Nb2Sn2TeS5Se2 (Cm)

Nb2Sn2TeS5Se2 was built from TaSnS3Se (Pm; itself made from SnS2 by substitution) by replacing Ta by Nb, then replacing 16.7% of the S by Te in an ordered pattern.

Method
r2SCAN+rVV10: meta-GGA DFT (VASP), gave the structure
rev-vdW-DF2: plane-wave DFT (VASP), relaxed for itself

Computing times, on virtual CPUs of a shared AMD EPYC server
Method | k-points | One run
r2SCAN+rVV10 (VASP) | 5×5×5 | 3.2 min on 16 CPUs
rev-vdW-DF2 (VASP) | 5×5×5 | 2.8 min on 8 CPUs
One run is the wall time to compute the 12-atom cell from scratch, at fixed geometry with those k-points, plus any analysis of its bands, orbitals and charges, which differs between methods.

The formation energy's elemental references include the S8 molecule. The density of states is a broadened average over interpolated bands, and can be 20% or more from the value at the Fermi level itself.

Properties
Method | Formation energy (eV/atom) | Volume per atom (Å³) | Density of states within 0.4 eV of E_F (states/eV per atom)
r2SCAN+rVV10 | −0.719 | 24.30 | 0.33
rev-vdW-DF2 | −0.649 | 24.07 | 0.36

It has no band gap in r2SCAN+rVV10.

Stability
Its r2SCAN+rVV10 energy of mixing from NbSnS3Se and NbSnTe3Se in the Pm structure is +12 meV/atom.

Structure
Monoclinic, Cm (No. 8), with a = 12.104 Å, b = 7.246 Å, c = 8.947 Å, β = 132.0°
Te 2a (0.2655, 0, 0.826)
S 2a (0.7954, 0, 0.813), 2a (0.7223, 0, 0.199), 2a (0.2136, 0, 0.194), 4b (0.0527, 0.252, 0.339)
Se 4b (0.4471, 0.247, 0.644)
Sn 4b (0.0185, 0.255, 0.002)
Nb 2a (0.2298, 0, 0.489), 2a (0.7369, 0, 0.507)